Monoclinic Sn5S3Te2 from first principles

This crystal was built from Pb5S3Te2 (C2/m; itself made from PbS by substitution) by replacing Pb by Sn.

We optimised the atoms and lattice with plane-wave r2SCAN in our DFT code, keeping the symmetry. For comparison we relaxed it with PBEsol (our DFT code), the machine-learned potential SevenNet-l3i5 and AM05 (VASP).

Computing times, on virtual CPUs of a shared AMD EPYC server
Method | k-points | One run
r2SCAN (our DFT code) | 6×6×6 | 1.7 min on 1 CPU
r2SCAN (GPAW) | 6×6×6 | not given
PBEsol (our DFT code) | 6×6×6 | 67 s on 1 CPU
AM05 (VASP) | 6×6×6 | not given
HSE06 (our DFT code) | 3×3×3 | 39 s on 2 CPUs
HISS+SOC (our DFT code) | 3×3×3 | 2.1 min on 6 CPUs
SevenNet-l3i5 | n/a | under 1 s on 1 CPU
One run is the wall time to compute the 10-atom cell from scratch, at fixed geometry with those k-points, plus any analysis of its bands, orbitals and charges, which differs between methods.

The formation energy's elemental references include the S8 molecule.

The crystal is monoclinic (C2/m). Its primitive cell in extended XYZ format, in Å:
10
Lattice="0 -4.2486 0 -6.9567 2.1243 0.0763 -1.7996 2.1243 -9.3689" pbc="T T T"
S -6.272 0 -3.972
S -2.484 0 -5.32
S 0 0 0
Te -5.657 2.124 -7.521
Te -3.099 -2.124 -1.772
Sn -5.298 0 -0.82
Sn -4.378 2.124 -4.646
Sn -3.458 0 -8.472
Sn -1.115 0 -2.99
Sn -7.641 0 -6.302

The polar vibrations of monochalcogenides of Ge, Sn or Pb are sensitive to the pseudopotential, the basis and, with a narrow gap or none, the k-mesh. Under one functional, two programs can differ on them by tens of cm⁻¹, and even on whether the cell is stable, so a difference between methods needn't come from the functional. At 0 K, PBEsol finds it unstable, with imaginary vibration at the zone centre (down to 31i cm⁻¹).

Property | r2SCAN | PBEsol | SevenNet-l3i5 | AM05
Formation energy (eV/atom) | −0.327 | −0.374 | −0.346 | −0.321
Volume per atom (Å³) | 27.75 | 26.44 | 27.62 | 26.56
Bulk modulus (GPa) | n/a | 51 | 48 | n/a
Shear modulus (GPa) | n/a | 28 | 21 | n/a
Debye temperature from elasticity (K) | n/a | 240 | 214 | n/a
Highest TO phonon at Γ (cm⁻¹) | n/a | 188 | 171 | n/a

It has no band gap in r2SCAN. AK13 in the program VASP disagrees on the band gap, giving 0.57 eV.